Magnetic moments of InSbNi2O6 (R3)

The starting structure is Materials Project mp-1078367.

VASP relaxed the atoms and the lattice in PBE+U, with PBE PAW potentials (O, Ni_pv, In_d, Sb), a 520 eV cutoff, Gaussian smearing of 0.05 eV, U = 6.2 eV on Ni d and 5×5×5 k-points along the computed cell's own vectors. r2SCAN was run once at that geometry, with no U, from the same starting spins. The spins are collinear and spin–orbit coupling is left out, so no moment has an orbital part. An atom's moment is the part within a sphere round it, so the atoms' moments needn't add up to the cell's. In a test, such moments on V to Ni lay typically 0.2 to 0.4 μB from measured ordered moments. In a test, a search of spin orders like the one below ended with antiparallel spins for three in four known antiferromagnets, and with parallel ones for seven in eight ferromagnets.

Computing times, on virtual CPUs of a shared server
Method | k-points | Work | Runs | Total CPU time
PBE+U (VASP) | 5×5×5 | 1 cell of 10 atoms, relaxed | 14 | 2.8 h
r2SCAN (VASP) | 5×5×5 | 1 cell of 10 atoms, fixed geometry | 1 | 11 min
A total includes any relaxation, mostly from another method's geometry, and further runs for band edges, spin states, other properties or references, whose cells and meshes can differ.

The PBE+U formation energy is against the pure elements, each relaxed by the same method but with no U on Ni. It includes the fitted corrections of Wang et al. (2021) that the Materials Project uses: −0.687 eV for each O and −2.541 eV for each Ni. In a test on known compounds, such values lay typically 0.05 eV per atom from measured enthalpies, and over 0.18 in one case of ten. It doesn't show whether the crystal is stable against other compounds.

The crystal is trigonal, R3 (No. 146, hexagonal axes), with a = 5.286 Å, c = 14.212 Å. These and the sites are of the conventional cell, and the computed one has 10 atoms.

Element | Site | Position | Spin moment in PBE+U (μB) | Spin moment in r2SCAN (μB)
O | 9b | 0.3183, 0.0102, 0.0943 | 0.00 | 0.01
O | 9b | 0.0352, 0.6511, 0.2666 | 0.00 | 0.00
Ni | 3a | 0, 0, 0.9986 | 1.77 | 1.64
Ni | 3a | 0, 0, 0.4930 | −1.78 | −1.65
In | 3a | 0, 0, 0.2060 | 0.00 | 0.00
Sb | 3a | 0, 0, 0.6960 | 0.00 | 0.00

Net spin moment of the 10-atom cell: PBE+U gives 0.00 μB, r2SCAN gives 0.00 μB
Formation energy: PBE+U gives −1.690 eV/atom
Volume: PBE+U gives 11.46 Å³ per atom

In PBE+U the state given has antiparallel spins that cancel, and a gap at the computed k-points. Its spins started with sizes of 1 μB on Ni. The crystal was first relaxed from a start with parallel spins, and two other patterns of signs were then tried at that geometry. The lower lay 16 meV per atom of Ni below the first state, so it was relaxed in its turn and is the one given. The first had parallel spins, with a net moment of 4.00 μB for this cell. An order that wasn't tried may lie lower. The relaxation kept the symmetry of the atoms and their starting spins. Any distortions of under 0.02 Å were then averaged out.

The measured lattice constant a is 5.2158 Å (quoted by Liu et al., 2023; one of 2 reports), while PBE+U gives 5.286 Å. The measured lattice constant c is 14.0139 Å (quoted by Liu et al., 2023; one of 2 reports), while PBE+U gives 14.212 Å. The measured ordered moment of Ni is 1.89 μB at 2 K (Ivanov et al., 2013; one of 2 reports; it includes the orbital moment), while PBE+U gives 1.77 μB. The measured magnetic order is antiferromagnetic (Ivanov et al., 2013; one of 2 reports).